Relaxed structures: Cd2SSe

Films of Cd2SSe with (11-20) faces were cut to different thicknesses. Each has the bulk's composition, and bare surfaces. Indices refer to the conventional cell of the ordered crystal (R3m). On the cubic axes of the simpler crystal in which S and Se aren't told apart, (11-20) is of the type {110}. The in-plane lattice was held at the bulk's, and all atoms relaxed.

The (11-20) surface of Cd2SSe (R3m), 4.3 Å film, relaxed in PBE (VASP):
8
Lattice="7.4374 -0.0001 0 -2.4713 7.0025 0 0 0 15.1376" pbc="T T F"
Se 6.021 1.003 6.202
S 1.059 4.503 6.411
Cd -1.039 3.393 7.224
Cd 1.413 6.856 7.202
Cd 2.649 3.355 7.935
Cd -2.274 6.894 7.913
S 2.295 1.002 8.727
Se 4.785 4.505 8.935

The (11-20) surface of Cd2SSe (R3m), 6.4 Å film, relaxed in PBE (VASP):
12
Lattice="7.4374 -0.0001 0 -2.4713 7.0025 0 0 0 17.2752" pbc="T T F"
Se 6.194 0.859 6.268
S 1.208 4.418 6.43
Cd -1.015 3.384 6.856
Cd 1.402 6.859 6.924
Cd 7.29 0.179 8.638
S 2.344 0.976 8.638
Cd 2.254 3.59 8.638
Se 4.807 4.479 8.638
Cd -1.015 3.384 10.42
Cd 1.402 6.859 10.351
S 1.208 4.418 10.845
Se 6.194 0.859 11.007

The (11-20) surface of Cd2SSe (R3m), 8.6 Å film, relaxed in PBE (VASP):
16
Lattice="7.4374 -0.0001 0 -2.4713 7.0025 0 0 0 19.4128" pbc="T T F"
Se 6.169 0.879 6.173
S 1.195 4.425 6.432
Cd -0.989 3.343 6.983
Cd 1.463 6.839 7.049
Cd 7.401 0.099 8.39
Cd 2.334 3.534 8.509
S 2.386 0.946 8.705
Se 4.859 4.444 8.754
Se 6.095 0.942 10.659
S 1.15 4.447 10.707
Cd 3.569 0.033 10.904
Cd 6.165 3.601 11.023
Cd 2.699 3.338 12.364
Cd -2.224 6.844 12.43
S 2.431 0.923 12.981
Se 4.933 4.38 13.24
